Relaxed structures: YScO3

In YScO3, every Y atom was replaced by Ga, In or La. Each began in the structure of YScO3, and the atoms and the lattice relaxed within its symmetry.

YScO3 (P63/mmc), unstable to distortion according to a learned potential, relaxed in PBEsol (VASP):
{"group": "P6_3/mmc", "cell": {"a": 3.55, "c": 12.204}, "sites": [["O", "2b", 0, 0, 0.25], ["O", "4f", "1/3", "2/3", 0.0819], ["Sc", "2c", "1/3", "2/3", 0.25], ["Y", "2a", 0, 0, 0]]}

LaScO3 (P63/mmc), relaxed in PBEsol (VASP):
{"group": "P6_3/mmc", "cell": {"a": 3.737, "c": 12.224}, "sites": [["La", "2a", 0, 0, 0], ["O", "2b", 0, 0, 0.25], ["O", "4f", "1/3", "2/3", 0.0848], ["Sc", "2c", "1/3", "2/3", 0.25]]}

LaScO3 (P63/mmc), held on the lattice of YScO3, relaxed in PBEsol (VASP):
{"group": "P6_3/mmc", "cell": {"a": 3.55, "c": 12.204}, "sites": [["La", "2a", 0, 0, 0], ["O", "2b", 0, 0, 0.25], ["O", "4f", "1/3", "2/3", 0.0874], ["Sc", "2c", "1/3", "2/3", 0.25]]}
